Relaxed structures: Ni3Cu2Zn3

In Ni3Cu2Zn3, every Ni atom was replaced by Mn, Ir or Pt. Each began in the structure of Ni3Cu2Zn3, and the atoms and the lattice relaxed within its symmetry.

Mn3Cu2Zn3 (Immm), spin-polarized, relaxed in PBEsol (VASP):
{"group": "Immm", "cell": {"a": 3.658, "b": 3.747, "c": 14.582}, "sites": [["Cu", "4i", 0, 0, 0.2486], ["Mn", "2a", 0, 0, 0], ["Mn", "4j", 0, 0.5, 0.1266], ["Zn", "2c", 0, 0, 0.5], ["Zn", "4j", 0, 0.5, 0.37]]}

Ir3Cu2Zn3 (Immm), relaxed in PBEsol (VASP):
{"group": "Immm", "cell": {"a": 2.975, "b": 4.193, "c": 16.712}, "sites": [["Cu", "4i", 0, 0, 0.2464], ["Ir", "2a", 0, 0, 0], ["Ir", "4j", 0, 0.5, 0.1271], ["Zn", "2c", 0, 0, 0.5], ["Zn", "4j", 0, 0.5, 0.3718]]}

Pt3Cu2Zn3 (Immm), unstable to distortion according to a learned potential, relaxed in PBEsol (VASP):
{"group": "Immm", "cell": {"a": 2.891, "b": 4.291, "c": 17.273}, "sites": [["Cu", "4i", 0, 0, 0.2451], ["Pt", "2a", 0, 0, 0], ["Pt", "4j", 0, 0.5, 0.1281], ["Zn", "2c", 0, 0, 0.5], ["Zn", "4j", 0, 0.5, 0.3718]]}

Ir3Cu2Zn3 (Immm), held on the lattice of Ni3Cu2Zn3, relaxed in r2SCAN (VASP):
{"group": "Immm", "cell": {"a": 2.773, "b": 4.079, "c": 16.434}, "sites": [["Cu", "4i", 0, 0, 0.2453], ["Ir", "2a", 0, 0, 0], ["Ir", "4j", 0, 0.5, 0.1278], ["Zn", "2c", 0, 0, 0.5], ["Zn", "4j", 0, 0.5, 0.371]]}

Ir3Cu2Zn3 (Immm), held on the lattice of Ni3Cu2Zn3, relaxed in PBEsol (VASP):
{"group": "Immm", "cell": {"a": 2.758, "b": 4.072, "c": 16.396}, "sites": [["Cu", "4i", 0, 0, 0.2454], ["Ir", "2a", 0, 0, 0], ["Ir", "4j", 0, 0.5, 0.1276], ["Zn", "2c", 0, 0, 0.5], ["Zn", "4j", 0, 0.5, 0.3707]]}
